Co2Pt2CuRu (P3m1)

This crystal was modelled from CoNiCu (P3m1; itself made from Ni by substitution) by replacing Ni by Pt, then making a 1 + 1 superlattice of Cu and Ru (0001) planes.

Structure relaxed by PBEsol in the program VASP. Also run on that structure: r2SCAN (Quantum ESPRESSO). Relaxed separately: the machine-learned potential MACE-MPA-0.

Computing times, on virtual CPUs of a shared server
Method | k-points | One run
PBEsol (VASP) | 17×17×3 | not given
r2SCAN (Quantum ESPRESSO) | 17×17×3 | 37 min on 16 CPUs
MACE-MPA-0 | n/a | under 1 s on 1 CPU
One run is the wall time to compute the 6-atom cell from scratch, at fixed geometry with those k-points, plus any analysis of its bands, orbitals and charges, which differs between methods.

The density of states is a broadened average over interpolated bands, and can be 20% or more from the value at the Fermi level itself. The spins were started parallel, and another order may lie lower.

Trigonal, P3m1 (No. 156), with a = 2.648 Å, c = 12.672 Å
Co 1c (2/3, 1/3, 0.1693), 1c (2/3, 1/3, 0.6731)
Pt 1a (0, 0, 0.9998), 1a (0, 0, 0.5064)
Ru 1b (1/3, 2/3, 0.3237)
Cu 1b (1/3, 2/3, 0.8278)

Property | Method and value
Formation energy (eV/atom) | PBEsol gives 0.067, MACE-MPA-0 gives 0.049
Spin moment per atom (μB) | PBEsol gives 0.54, r2SCAN gives 0.79
Volume per atom (Å³) | PBEsol gives 12.83, MACE-MPA-0 gives 13.52
Bulk modulus (GPa) | MACE-MPA-0 gives 217
Density of states within 0.4 eV of E_F (states/eV per atom) | PBEsol gives 1.14, r2SCAN gives 0.93

It has no band gap in PBEsol, and the states at the Fermi level are mainly Co d and Pt d.

At 0 K, MACE-MPA-0 finds no imaginary vibration at the zone centre. In PBEsol it is unstable against its elements.